Relaxed structures: InAlN2

In InAlN2, one N atom in 18 (next to 3 Al and 1 In) was replaced by C or O. All runs used one cell of 36 atoms, in which the atoms and the lattice relaxed.

InAlN2 (P3m1), relaxed in LDA (CP2K):
{"group": "P3m1", "cell": {"a": 3.284, "c": 5.424}, "sites": [["Al", "1a", 0, 0, 0.5045], ["In", "1b", "1/3", "2/3", 0.0057], ["N", "1a", 0, 0, 0.8454], ["N", "1b", "1/3", "2/3", 0.4044]]}

C substituting for N (next to 3 Al and 1 In) in InAlN2 (P3m1), 1 in 18, relaxed in r2SCAN (VASP):
{"group": "R3m", "cell": {"a": 9.934, "c": 16.441}, "sites": [["Al", "9b", 0.2209, 0.4417, 0.6134], ["Al", "9b", 0.222, 0.111, 0.612], ["Al", "9b", 0.2221, 0.1111, 0.2788], ["C", "3a", 0, 0, 0.9127], ["In", "3a", 0, 0, 0.1106], ["In", "3a", 0, 0, 0.4454], ["In", "3a", 0, 0, 0.7822], ["In", "18c", 0.0019, 0.3337, 0.447], ["N", "3a", 0, 0, 0.245], ["N", "3a", 0, 0, 0.5782], ["N", "9b", 0.2204, 0.4409, 0.7277], ["N", "9b", 0.2218, 0.1109, 0.7249], ["N", "9b", 0.2219, 0.4438, 0.0593], ["N", "18c", 0.0027, 0.3338, 0.246]]}

C substituting for N (next to 3 Al and 1 In) in InAlN2 (P3m1), 1 in 18, relaxed in LDA (CP2K):
{"group": "R3m", "cell": {"a": 9.853, "c": 16.346}, "sites": [["Al", "9b", 0.2213, 0.4426, 0.6131], ["Al", "9b", 0.222, 0.111, 0.6117], ["Al", "9b", 0.2222, 0.4443, 0.9453], ["C", "3a", 0, 0, 0.9125], ["In", "3a", 0, 0, 0.1115], ["In", "3a", 0, 0, 0.4458], ["In", "3a", 0, 0, 0.7827], ["In", "18c", 0.0019, 0.3338, 0.4474], ["N", "3a", 0, 0, 0.245], ["N", "3a", 0, 0, 0.5781], ["N", "9b", 0.2206, 0.4412, 0.7275], ["N", "9b", 0.2217, 0.1109, 0.7247], ["N", "9b", 0.2219, 0.4437, 0.0592], ["N", "18c", 0.0026, 0.3338, 0.2459]]}

O substituting for N (next to 3 Al and 1 In) in InAlN2 (P3m1), 1 in 18, relaxed in r2SCAN (VASP):
{"group": "R3m", "cell": {"a": 9.924, "c": 16.496}, "sites": [["Al", "9b", 0.2191, 0.4382, 0.6144], ["Al", "9b", 0.222, 0.444, 0.2783], ["Al", "9b", 0.2222, 0.4443, 0.947], ["In", "3a", 0, 0, 0.1137], ["In", "3a", 0, 0, 0.4454], ["In", "3a", 0, 0, 0.7741], ["In", "18c", 0.0001, 0.3325, 0.7794], ["N", "3a", 0, 0, 0.2466], ["N", "3a", 0, 0, 0.5787], ["N", "9b", 0.2212, 0.4423, 0.3909], ["N", "9b", 0.2213, 0.1106, 0.0595], ["N", "9b", 0.2218, 0.4435, 0.0599], ["N", "18c", 0.0001, 0.3322, 0.9126], ["O", "3a", 0, 0, 0.9194]]}

O substituting for N (next to 3 Al and 1 In) in InAlN2 (P3m1), 1 in 18, relaxed in LDA (CP2K):
{"group": "R3m", "cell": {"a": 9.854, "c": 16.38}, "sites": [["Al", "9b", 0.2189, 0.4379, 0.9474], ["Al", "9b", 0.2221, 0.4442, 0.6115], ["Al", "9b", 0.2222, 0.4444, 0.2801], ["In", "3a", 0, 0, 0.1088], ["In", "3a", 0, 0, 0.4472], ["In", "3a", 0, 0, 0.7792], ["In", "18c", 0.0001, 0.3325, 0.1131], ["N", "3a", 0, 0, 0.5796], ["N", "3a", 0, 0, 0.9119], ["N", "9b", 0.2213, 0.4426, 0.7244], ["N", "9b", 0.2213, 0.1107, 0.3927], ["N", "9b", 0.2218, 0.4436, 0.3932], ["N", "18c", 0.0002, 0.3325, 0.2458], ["O", "3a", 0, 0, 0.2522]]}
